Relaxed structures: TiTa2Si2

In TiTa2Si2, every Ti atom was replaced by V, Zr or Hf. Each began in the structure of TiTa2Si2, and the atoms and the lattice relaxed within its symmetry.

TiTa2Si2 (P4/mbm), relaxed in PBEsol (VASP):
{"group": "P4/mbm", "cell": {"a": 6.606, "c": 3.478}, "sites": [["Si", "4g", 0.1281, 0.3719, 0], ["Ta", "4h", 0.1717, 0.6717, 0.5], ["Ti", "2a", 0, 0, 0]]}

TiTa2Si2 (P4/mbm), relaxed in LAK (VASP):
{"group": "P4/mbm", "cell": {"a": 6.665, "c": 3.536}, "sites": [["Si", "4g", 0.1271, 0.3729, 0], ["Ta", "4h", 0.1722, 0.6722, 0.5], ["Ti", "2a", 0, 0, 0]]}

TiTa2Si2 (P4/mbm), relaxed in r2SCAN-L (VASP):
{"group": "P4/mbm", "cell": {"a": 6.626, "c": 3.505}, "sites": [["Si", "4g", 0.1275, 0.3725, 0], ["Ta", "4h", 0.172, 0.672, 0.5], ["Ti", "2a", 0, 0, 0]]}

VTa2Si2 (P4/mbm), relaxed in PBEsol (VASP):
{"group": "P4/mbm", "cell": {"a": 6.436, "c": 3.541}, "sites": [["Si", "4g", 0.1314, 0.3686, 0], ["Ta", "4h", 0.1712, 0.6712, 0.5], ["V", "2a", 0, 0, 0]]}

VTa2Si2 (P4/mbm), relaxed in r2SCAN-L (VASP):
{"group": "P4/mbm", "cell": {"a": 6.457, "c": 3.566}, "sites": [["Si", "4g", 0.1307, 0.3693, 0], ["Ta", "4h", 0.1716, 0.6716, 0.5], ["V", "2a", 0, 0, 0]]}

ZrTa2Si2 (P4/mbm), relaxed in PBEsol (VASP):
{"group": "P4/mbm", "cell": {"a": 6.853, "c": 3.461}, "sites": [["Si", "4g", 0.1254, 0.3746, 0], ["Ta", "4h", 0.1697, 0.6697, 0.5], ["Zr", "2a", 0, 0, 0]]}

ZrTa2Si2 (P4/mbm), relaxed in r2SCAN-L (VASP):
{"group": "P4/mbm", "cell": {"a": 6.879, "c": 3.493}, "sites": [["Si", "4g", 0.1248, 0.3752, 0], ["Ta", "4h", 0.1697, 0.6697, 0.5], ["Zr", "2a", 0, 0, 0]]}

HfTa2Si2 (P4/mbm), relaxed in LAK (VASP):
{"group": "P4/mbm", "cell": {"a": 6.867, "c": 3.523}, "sites": [["Hf", "2a", 0, 0, 0], ["Si", "4g", 0.1251, 0.3749, 0], ["Ta", "4h", 0.17, 0.67, 0.5]]}

HfTa2Si2 (P4/mbm), relaxed in r2SCAN-L (VASP):
{"group": "P4/mbm", "cell": {"a": 6.827, "c": 3.49}, "sites": [["Hf", "2a", 0, 0, 0], ["Si", "4g", 0.1252, 0.3748, 0], ["Ta", "4h", 0.1704, 0.6704, 0.5]]}
